TiSi3C3Sn (P3m1)

TiSi3C3Sn was modelled from GeSi3C3Sn (P3m1; itself made from SiC by substitution) by replacing Ge by Ti.

How was it computed?
The DFT code relaxed the cell in rVV10, with the DFT code's soft PAW datasets, plane waves to 420 eV, Gaussian smearing of 0.1 eV.

Computing times, on virtual CPUs of a shared Intel Xeon (Granite Rapids) server
Method | k-points | One run
rVV10 | 14×14×3 | 2.3 min on 1 CPU
One run is the wall time to compute the 8-atom cell from scratch, at fixed geometry with those k-points, plus any analysis of its bands, orbitals and charges, which differs between methods.

A machine-learned potential finds that this structure, once disturbed, distorts and gains at least 149 meV per atom. The density of states is a broadened average over interpolated bands, and can be 20% or more from the value at the Fermi level itself. The formation energy's elemental references include diamond-cubic C. The spins were started parallel, and another order may lie lower. The geometry comes from the rVV10 functional, which tends to make lattice constants too large, by up to about 3%.

Where are the atoms?
The crystal is trigonal (P3m1). Its primitive cell in JSON:
{"lattice_angstrom": [[3.1221, 0.0, 0.0], [-1.5611, 2.7038, 0.0], [0.0, 0.0, 12.9473]], "species": ["C", "C", "C", "Si", "Si", "Si", "Ti", "Sn"], "fractional": [[0.6667, 0.3333, 0.7491], [0.0, 0.0, 0.5534], [0.0, 0.0, 0.9431], [0.6667, 0.3333, 0.896], [0.3333, 0.6667, 0.5017], [0.0, 0.0, 0.6994], [0.3333, 0.6667, 0.2932], [0.0, 0.0, 0.1162]]}

What does the calculation predict?
Formation energy (eV/atom): rVV10 gives 0.042
Spin moment per atom (μB): rVV10 gives 0.04
Volume per atom (Å³): rVV10 gives 13.66
Density of states at E_F (states/eV per atom): rVV10 gives 0.35

It has no band gap in rVV10, and the states at the Fermi level are mainly Ti d.

What is known of its stability?
In rVV10 it is unstable against its elements.